Crystal record: LiAgPb2S3 (Cm)

This crystal was derived from Na2Pb2S3 (C2/m) by replacing 50% of the Na by Li in an ordered pattern, then replacing Na by Ag.

Method
The geometry is from PBEsol (our DFT code, 420 eV cutoff) under symmetry constraints. Values from the hybrid HSE06 (our DFT code) and the hybrid HSE12s+SOC (our DFT code) follow a separate relaxation.

Computing times, on virtual CPUs of a shared AMD EPYC server
Method | k-points | One run
PBEsol (our DFT code) | 7×7×4 | 45 s on 1 CPU
rMS-RPBEl (VASP) | 7×7×4 | not given
r2SCAN (our DFT code) | 7×7×4 | 42 s on 1 CPU
HSE06 (our DFT code) | 4×4×3 | 1.7 min on 1 CPU
HSE12s+SOC (our DFT code) | 4×4×3 | 3.5 min on 6 CPUs
One run is the wall time to compute the 7-atom cell from scratch, at fixed geometry with those k-points, plus any analysis of its bands, orbitals and charges, which differs between methods. Semilocal runs correct the energies, forces and stresses of HSE06 (our DFT code) and HSE12s+SOC (our DFT code) for a coarse k-mesh, and a single run's time leaves them out.

The formation energy's elemental references include the S8 molecule. HSE12s is a refit of the screened hybrid HSE06, with more exact exchange of half the range. The HSE06 k-mesh is coarse, which can put its gap about 0.05 eV off.

Properties
Property | PBEsol | HSE06 | HSE12s+SOC
Band gap (eV) | 0.38 | 1.36 | 1.04
Formation energy (eV/atom) | −0.581 | −0.640 | n/a
Volume per atom (Å³) | 22.81 | 24.45 | 24.41
Bulk modulus (GPa) | 31 | n/a | n/a
Harmonic-mean electron mass (m_e) | 0.244 | 0.302 | 0.314
Harmonic-mean hole mass (m_e) | 0.58 | 0.64 | 0.60

In PBEsol the gap is indirect; the valence edge is mainly S p; the conduction edge is mainly Pb p.

Stability
At 0 K, PBEsol finds no imaginary vibration at the zone centre.

Structure
The crystal is monoclinic (Cm). Its primitive cell in JSON:
{"lattice_angstrom": [[6.7818, -2.0843, -0.6392], [6.7818, 2.0843, -0.6392], [-2.9764, 0.0, 5.9284]], "species": ["Li", "Ag", "S", "S", "S", "Pb", "Pb"], "fractional": [[0.2027, 0.2027, 0.3403], [0.8036, 0.8036, 0.6656], [0.0097, 0.0097, 0.0129], [0.2112, 0.2112, 0.722], [0.7839, 0.7839, 0.2661], [0.4045, 0.4045, 0.1637], [0.5844, 0.5844, 0.8295]]}